Magnetic moments of Dy2SmMn2Ge2 (Pbcm)

The starting structure is that of Sm3Rh2Ge2 (Pbcm), with the Sm on one of its sites replaced by Dy, and Rh replaced by Mn.

Method
VASP relaxed the atoms and the lattice in PBE, with PBE PAW potentials (Mn_pv, Ge_d, Sm_3, Dy_3), a 520 eV cutoff, Gaussian smearing of 0.1 eV and 5×4×2 k-points along the computed cell's own vectors. The spins are collinear and spin–orbit coupling is left out, so no moment has an orbital part. An atom's moment is the part within a sphere round it, so the atoms' moments needn't add up to the cell's. In a test, such moments on V to Ni lay typically 0.2 to 0.4 μB from measured ordered moments. In a test, a search of spin orders like the one below ended with antiparallel spins for three in four known antiferromagnets, and with parallel ones for seven in eight ferromagnets.

Computing times, on virtual CPUs of a shared server
Method | k-points | Work | Runs | Total CPU time
PBE (VASP) | 5×4×2 | 1 cell of 28 atoms, relaxed | 9 | 20 h
A total includes any relaxation, mostly from another method's geometry, and further runs for band edges, spin states, other properties or references, whose cells and meshes can differ.

The 4f electrons of Sm are frozen in the core, as in Sm³⁺, so no computed moment includes theirs. By Hund's rules the free ion has 0.71 μB, from spin and orbit together, and a crystal's field can lower that. The 4f electrons of Dy are frozen in the core, as in Dy³⁺, so no computed moment includes theirs. By Hund's rules the free ion has 10 μB, from spin and orbit together, and a crystal's field can lower that. The PBE formation energy is against the pure elements, each relaxed by the same method, and has no fitted corrections. In a test on known compounds, such values lay typically 0.05 eV per atom from measured enthalpies, and over 0.18 in one case of ten. It doesn't show whether the crystal is stable against other compounds.

Structure
The crystal is orthorhombic (Pbcm). Its 28-atom cell in extended XYZ format, in Å:
28
Lattice="5.9408 0 0 0 7.6759 0 0 0 13.1425" pbc="T T T"
Mn 2.282 0.336 1.078
Mn 3.658 7.34 12.065
Mn 3.658 7.34 7.649
Mn 3.658 4.174 5.493
Mn 2.282 0.336 5.493
Mn 2.282 3.502 7.649
Mn 2.282 3.502 12.065
Mn 3.658 4.174 1.078
Ge 0.908 0.835 3.286
Ge 5.033 6.841 9.857
Ge 5.033 4.673 3.286
Ge 0.908 3.003 9.857
Ge 4.065 1.919 0
Ge 1.875 5.757 0
Ge 1.875 5.757 6.571
Ge 4.065 1.919 6.571
Sm 3.684 1.98 3.286
Sm 2.257 5.696 9.857
Sm 2.257 5.818 3.286
Sm 3.684 1.858 9.857
Dy 0.713 3.082 1.385
Dy 5.227 4.594 11.758
Dy 5.227 4.594 7.956
Dy 5.227 6.92 5.186
Dy 0.713 3.082 5.186
Dy 0.713 0.756 7.956
Dy 0.713 0.756 11.758
Dy 5.227 6.92 1.385

Spin moments in μB, without the 4f electrons of Sm and Dy, in the same order of atoms:
PBE: 3.00 −3.00 3.00 −3.00 −3.00 3.00 −3.00 3.00 0.00 0.00 0.00 0.00 0.00 0.00 0.00 0.00 0.00 0.00 0.00 0.00 −0.08 0.08 −0.08 0.08 0.08 −0.08 0.08 −0.08

Results
Net spin moment of the 28-atom cell, without the 4f electrons of Sm and Dy: PBE gives 0.00 μB
Formation energy: PBE gives −0.417 eV/atom
Volume: PBE gives 21.40 Å³ per atom

In PBE the state given has antiparallel spins that cancel, and no gap or one of under 0.1 eV. Its spins started with sizes of 4 μB on Mn. The crystal was first relaxed from a start with parallel spins, and two other patterns of signs were then tried at that geometry. The lower lay 6 meV per atom of Mn below the first state, so it was relaxed in its turn and is the one given. The first had parallel spins, with a net moment of 18.69 μB for this cell. So small a difference leaves the true order open. The relaxation kept the symmetry of the atoms and their starting spins. Any distortions of under 0.02 Å were then averaged out.